Relaxed structures: Ge3Si

One point defect at a time was put into Ge3Si: Si vacancy (site 3 of 3); Ge vacancy (site 1 of 9); Ge vacancy (site 8 of 9). The perfect cell has 36 atoms. Its lattice was held, and the atoms relaxed.

Ge3Si (Cm), relaxed in PBE:
{"group": "Cm", "cell": {"a": 13.307, "b": 4.021, "c": 11.338, "beta": 115.19}, "sites": [["Ge", "2a", 0.0005, 0, 0.998], ["Ge", "2a", 0.0019, 0, 0.501], ["Ge", "2a", 0.1641, 0.5, 0.3363], ["Ge", "2a", 0.1663, 0, 0.2101], ["Ge", "2a", 0.1669, 0.5, 0.827], ["Ge", "2a", 0.3331, 0.5, 0.0413], ["Ge", "2a", 0.3335, 0.5, 0.5463], ["Ge", "2a", 0.336, 0, 0.1708], ["Ge", "2a", 0.4978, 0, 0.8693], ["Si", "2a", 0.1693, 0, 0.7059], ["Si", "2a", 0.3308, 0, 0.6666], ["Si", "2a", 0.4998, 0, 0.3776]]}

A neutral Si vacancy (site 3 of 3) in Ge3Si (Cm), 36-atom cell, relaxed in PBE:
35
Lattice="-6.6537 -6.0319 -0.0043 -6.6537 6.0319 -0.0043 4.8324 0 -10.2569" pbc="T T T"
Ge -1.865 -2.005 -10.241
Ge 4.788 -0.005 -10.237
Ge -1.855 2.011 -10.217
Ge -2.362 -4.021 -8.889
Ge -2.501 0.018 -8.886
Ge -2.501 4.003 -8.886
Ge -4.84 -4.021 -8.493
Ge -4.986 0.132 -8.367
Ge -4.986 3.889 -8.367
Si -5.493 -1.998 -7.258
Si 1.161 -0.013 -7.253
Si -7.552 2.011 -6.929
Si -7.838 -2.024 -6.844
Si -1.184 0.013 -6.84
Ge -1.732 -2.057 -5.666
Ge -8.386 0.047 -5.671
Ge -1.848 2.011 -5.607
Ge -4.23 -6.008 -5.167
Ge -4.23 -2.035 -5.167
Ge -4.328 2.011 -5.222
Si -4.816 -4.021 -3.876
Si -4.816 -0.005 -3.913
Si -4.816 4.026 -3.913
Ge -7.217 -4.021 -3.452
Ge -7.207 -0.001 -3.479
Ge -7.207 4.022 -3.479
Ge -7.861 -2.003 -2.168
Ge -1.207 -0.007 -2.164
Ge -7.843 2.011 -2.158
Ge -3.648 0.011 -1.758
Ge -3.648 4.011 -1.758
Ge -3.656 -4.021 -1.737
Ge -4.241 -2.011 -0.375
Ge -10.895 0 -0.379
Ge -4.236 2.011 -0.415

A neutral Ge vacancy (site 1 of 9) in Ge3Si (Cm), 36-atom cell, relaxed in PBE:
35
Lattice="-6.6537 -6.0319 -0.0043 -6.6537 6.0319 -0.0043 4.8324 0 -10.2569" pbc="T T T"
Ge -1.836 -2.051 -10.232
Ge -1.836 2.051 -10.232
Ge -2.329 -4.193 -9.022
Ge -2.329 4.193 -9.022
Ge -2.473 0 -8.932
Ge -4.964 0 -8.552
Ge -4.817 -4.041 -8.517
Ge -4.817 4.041 -8.517
Si -5.467 -2.009 -7.254
Si 1.169 0 -7.262
Si -5.467 2.009 -7.254
Si -7.814 -1.999 -6.879
Si -1.184 0 -6.861
Si -7.814 1.999 -6.879
Ge -1.804 -2.005 -5.627
Ge -8.433 0 -5.606
Ge -1.804 2.005 -5.627
Ge -4.25 -2.01 -5.143
Ge 2.385 0 -5.137
Ge -4.25 2.01 -5.143
Si -4.835 -4.01 -3.864
Si -4.785 0 -3.863
Si -4.835 4.01 -3.864
Ge -7.231 -4.032 -3.424
Ge -7.193 0 -3.44
Ge -7.231 4.032 -3.424
Ge -7.879 -1.99 -2.138
Ge -7.879 1.99 -2.138
Ge -1.028 0 -1.982
Ge -3.715 -4.075 -1.708
Ge -3.546 0 -1.741
Ge -3.715 4.075 -1.708
Ge -4.222 -2.001 -0.436
Ge -11.288 0 -0.372
Ge -4.222 2.001 -0.436

A neutral Ge vacancy (site 8 of 9) in Ge3Si (Cm), 36-atom cell, relaxed in PBE:
35
Lattice="-6.6537 -6.0319 -0.0043 -6.6537 6.0319 -0.0043 4.8324 0 -10.2569" pbc="T T T"
Ge 4.798 -0.008 -10.231
Ge -1.855 2.019 -10.235
Ge -2.348 -3.96 -8.98
Ge -2.348 -0.062 -8.98
Ge -2.507 4.021 -8.927
Ge -4.847 -3.998 -8.521
Ge 1.659 -2.011 -8.543
Ge -4.847 -0.023 -8.521
Si -5.502 -2.011 -7.265
Si 1.166 0.012 -7.261
Si -5.488 1.998 -7.266
Si -7.859 -2.011 -6.853
Si -1.178 0.009 -6.856
Si -7.832 2.002 -6.86
Ge -1.786 -2.011 -5.605
Ge -8.466 0 -5.617
Ge -1.812 2.011 -5.613
Ge -4.278 -2.011 -5.147
Ge 2.397 -0.01 -5.127
Ge -4.257 2.02 -5.131
Si -4.819 4.021 -3.857
Si -4.849 -4.015 -3.85
Si -4.849 -0.007 -3.85
Ge -7.251 -0.003 -3.451
Ge -0.597 2.013 -3.447
Ge -7.221 4.021 -3.429
Ge -7.757 -2.011 -2.086
Ge -1.28 -0.023 -2.125
Ge -7.933 2.033 -2.13
Ge -3.762 -3.85 -1.664
Ge -10.244 -2.011 -1.747
Ge -3.762 -0.171 -1.664
Ge -10.895 0.039 -0.444
Ge -4.241 1.972 -0.44
Ge -6.223 -2.011 -0.059
